Crystal record: Cs3AuH4 (Imm2)

Cs3AuH4 was derived from Cs3CuH4 (Imm2) by replacing Cu by Au.

How was it computed?
The geometry is from HSE06 (VASP, 520 eV cutoff) under symmetry constraints. Single-point runs followed with G0W0@r2SCAN (VASP) and TPSS (VASP). Values from r2SCAN (VASP) follow a separate relaxation.

Computing times, on virtual CPUs of a shared AMD EPYC server
Method | k-points | One run
HSE06 (VASP) | 3×3×3 | not given
r2SCAN (VASP) | 6×6×6 | not given
TPSS (VASP) | 6×6×6 | not given
LMBJ (VASP) | 6×6×6 | not given
PBE0 (Quantum ESPRESSO) | 3×3×3 | 6.1 min on 16 CPUs
G0W0@r2SCAN (VASP) | 4×4×4 | not given
evGW0@r2SCAN (VASP) | 2×2×2 | not given
One run is the wall time to compute the 8-atom cell from scratch, at fixed geometry with those k-points, plus any analysis of its bands, orbitals and charges, which differs between methods. Semilocal runs correct the energies, forces and stresses of HSE06 (VASP) for a coarse k-mesh, and a single run's time leaves them out.

A machine-learned potential finds that this structure, once disturbed, distorts and gains at least 21 meV per atom. The G0W0@r2SCAN gap is rough, as its basis and k-mesh aren't fully converged. The HSE06 k-mesh is coarse, which can put its gap about 0.05 eV off.

Where are the atoms?
data_Cs3AuH4
_symmetry_space_group_name_H-M 'Imm2'
_symmetry_Int_Tables_number 44
_cell_length_a 6.505
_cell_length_b 9.135
_cell_length_c 6.8
_cell_angle_alpha 90
_cell_angle_beta 90
_cell_angle_gamma 90
loop_
_atom_site_label
_atom_site_fract_x
_atom_site_fract_y
_atom_site_fract_z
H1 0.2838 0 0.6865
H2 0 0.3265 0.9136
Au1 0 0.5 0.0146
Cs1 0 0 0.01
Cs2 0 0.2423 0.4833

What does the calculation predict?
Property | HSE06 | G0W0@r2SCAN | r2SCAN | TPSS
Band gap (eV) | 2.73 | 3.29 | 2.09 | 2.12
Formation energy (eV/atom) | −0.157 | n/a | −0.234 | n/a
Volume per atom (Å³) | 25.26 | n/a | 24.76 | n/a

In HSE06 the gap is indirect. The self-consistent evGW0@r2SCAN in the program VASP gives a band gap of 3.42 eV. Local-orbital PBEsol in the program SIESTA disagrees on the volume per atom, giving 22.90 Å³. The machine-learned potential SevenNet-l3i5 has no result, as it relaxes the crystal to another structure.